Relaxed structures: Ge2TiF8

In Ge2TiF8, every F atom was replaced by H or Cl. Each began in the structure of Ge2TiF8, and the atoms and the lattice relaxed within its symmetry.

Ge2TiF8 (C2/m), relaxed in r2SCAN+rVV10 (our DFT code) (doubtful):
{"group": "C2/m", "cell": {"a": 9.154, "b": 7.033, "c": 5.024, "beta": 105.13}, "sites": [["F", "4i", 0.1092, 0.5, 0.899], ["F", "4i", 0.1252, 0, 0.7558], ["F", "8j", 0.1217, 0.1878, 0.2124], ["Ge", "4i", 0.1469, 0.5, 0.2778], ["Ti", "2a", 0, 0, 0]]}

Ge2TiF8 (C2/m), relaxed in rVV10 (our DFT code):
{"group": "C2/m", "cell": {"a": 9.594, "b": 7.181, "c": 4.911, "beta": 108.03}, "sites": [["F", "4i", 0.0948, 0.5, 0.8662], ["F", "4i", 0.1232, 0, 0.7658], ["F", "8j", 0.1207, 0.1868, 0.2324], ["Ge", "4i", 0.1514, 0.5, 0.2826], ["Ti", "2a", 0, 0, 0]]}

Ge2TiF8 (C2/m), relaxed in LDA (SIESTA) (doubtful: it relaxed to a cell whose proportions differ from the given one's by over 8%):
{"group": "C2/m", "cell": {"a": 9.341, "b": 7.023, "c": 4.66, "beta": 109.01}, "sites": [["F", "4i", 0.0914, 0.5, 0.8532], ["F", "4i", 0.1219, 0, 0.7584], ["F", "8j", 0.125, 0.1869, 0.2424], ["Ge", "4i", 0.1512, 0.5, 0.3058], ["Ti", "2a", 0, 0, 0]]}

Ge2TiCl8 (C2/m), unstable to distortion according to a learned potential, relaxed in rVV10 (our DFT code):
{"group": "C2/m", "cell": {"a": 11.591, "b": 8.601, "c": 7.963, "beta": 133.19}, "sites": [["Cl", "4i", 0.0361, 0.5, 0.2532], ["Cl", "4i", 0.0364, 0, 0.3294], ["Cl", "8j", 0.206, 0.187, 0.1751], ["Ge", "4i", 0.2066, 0.5, 0.1771], ["Ti", "2a", 0, 0, 0]]}

Ge2TiCl8 (C2/m), unstable to distortion according to a learned potential, relaxed in LDA (SIESTA):
{"group": "C2/m", "cell": {"a": 11.091, "b": 8.363, "c": 7.532, "beta": 131.97}, "sites": [["Cl", "4i", 0.0467, 0, 0.3461], ["Cl", "4i", 0.0519, 0.5, 0.2712], ["Cl", "8j", 0.2084, 0.1858, 0.1668], ["Ge", "4i", 0.206, 0.5, 0.1452], ["Ti", "2a", 0, 0, 0]]}
